Relaxed structures: GaSb

Superlattices of GaSb and GaBi were built with (001) interfaces. Each has n planes of Sb and then n of Bi, and n was varied. Each stands free: its atoms and lattice relaxed, so the two kinds of layer share one in-plane lattice. The two pure crystals are given unstrained, in the same structure.

GaSb (F-43m), relaxed in r2SCAN (VASP):
{"group": "F-43m", "cell": {"a": 6.134}, "sites": [["Ga", "4a", 0, 0, 0], ["Sb", "4c", 0.25, 0.25, 0.25]]}

Ga2BiSb (P-4m2), 1 + 1 superlattice, relaxed in r2SCAN (VASP):
{"group": "P-4m2", "cell": {"a": 4.42, "c": 6.23}, "sites": [["Bi", "1a", 0, 0, 0], ["Ga", "2g", 0, 0.5, 0.2574], ["Sb", "1c", 0.5, 0.5, 0.5]]}

Ga2BiSb (P-4m2), 1 + 1 superlattice, relaxed in PBEsol (VASP):
{"group": "P-4m2", "cell": {"a": 4.408, "c": 6.2}, "sites": [["Bi", "1a", 0, 0, 0], ["Ga", "2g", 0, 0.5, 0.2575], ["Sb", "1c", 0.5, 0.5, 0.5]]}

Ga2BiSb (P-4m2), 2 + 2 superlattice, relaxed in r2SCAN (VASP):
{"group": "P-4m2", "cell": {"a": 4.42, "c": 12.456}, "sites": [["Bi", "2g", 0, 0.5, 0.1287], ["Ga", "1b", 0.5, 0.5, 0], ["Ga", "1c", 0.5, 0.5, 0.5], ["Ga", "2e", 0, 0, 0.2576], ["Sb", "2g", 0, 0.5, 0.6213]]}

Ga2BiSb (P-4m2), 2 + 2 superlattice, relaxed in PBEsol (VASP):
{"group": "P-4m2", "cell": {"a": 4.408, "c": 12.408}, "sites": [["Bi", "2g", 0, 0.5, 0.1288], ["Ga", "1b", 0.5, 0.5, 0], ["Ga", "1c", 0.5, 0.5, 0.5], ["Ga", "2e", 0, 0, 0.2579], ["Sb", "2g", 0, 0.5, 0.6212]]}

Ga2BiSb (P-4m2), 3 + 3 superlattice, relaxed in r2SCAN (VASP):
{"group": "P-4m2", "cell": {"a": 4.419, "c": 18.704}, "sites": [["Bi", "1b", 0.5, 0.5, 0], ["Bi", "2e", 0, 0, 0.1717], ["Ga", "2g", 0, 0.5, 0.2577], ["Ga", "2g", 0, 0.5, 0.5806], ["Ga", "2g", 0, 0.5, 0.914], ["Sb", "1d", 0, 0, 0.5], ["Sb", "2f", 0.5, 0.5, 0.3384]]}

Ga2BiSb (P-4m2), 3 + 3 superlattice, relaxed in PBEsol (VASP):
{"group": "P-4m2", "cell": {"a": 4.406, "c": 18.614}, "sites": [["Bi", "1b", 0.5, 0.5, 0], ["Bi", "2e", 0, 0, 0.1719], ["Ga", "2g", 0, 0.5, 0.258], ["Ga", "2g", 0, 0.5, 0.5805], ["Ga", "2g", 0, 0.5, 0.9139], ["Sb", "1d", 0, 0, 0.5], ["Sb", "2f", 0.5, 0.5, 0.3386]]}

Ga2BiSb (P-4m2), 4 + 4 superlattice, relaxed in r2SCAN (VASP):
{"group": "P-4m2", "cell": {"a": 4.419, "c": 24.924}, "sites": [["Bi", "2g", 0, 0.5, 0.1934], ["Bi", "2g", 0, 0.5, 0.9355], ["Ga", "1a", 0, 0, 0], ["Ga", "1d", 0, 0, 0.5], ["Ga", "2e", 0, 0, 0.2579], ["Ga", "2f", 0.5, 0.5, 0.1291], ["Ga", "2f", 0.5, 0.5, 0.3791], ["Sb", "2g", 0, 0.5, 0.4395], ["Sb", "2g", 0, 0.5, 0.6816]]}

Ga2BiSb (P-4m2), 4 + 4 superlattice, relaxed in PBEsol (VASP):
{"group": "P-4m2", "cell": {"a": 4.406, "c": 24.836}, "sites": [["Bi", "2g", 0, 0.5, 0.1936], ["Bi", "2g", 0, 0.5, 0.9354], ["Ga", "1a", 0, 0, 0], ["Ga", "1d", 0, 0, 0.5], ["Ga", "2e", 0, 0, 0.2583], ["Ga", "2f", 0.5, 0.5, 0.1293], ["Ga", "2f", 0.5, 0.5, 0.3793], ["Sb", "2g", 0, 0.5, 0.4396], ["Sb", "2g", 0, 0.5, 0.6813]]}

GaBi (F-43m), relaxed in r2SCAN (VASP):
{"group": "F-43m", "cell": {"a": 6.353}, "sites": [["Bi", "4c", 0.25, 0.25, 0.25], ["Ga", "4a", 0, 0, 0]]}
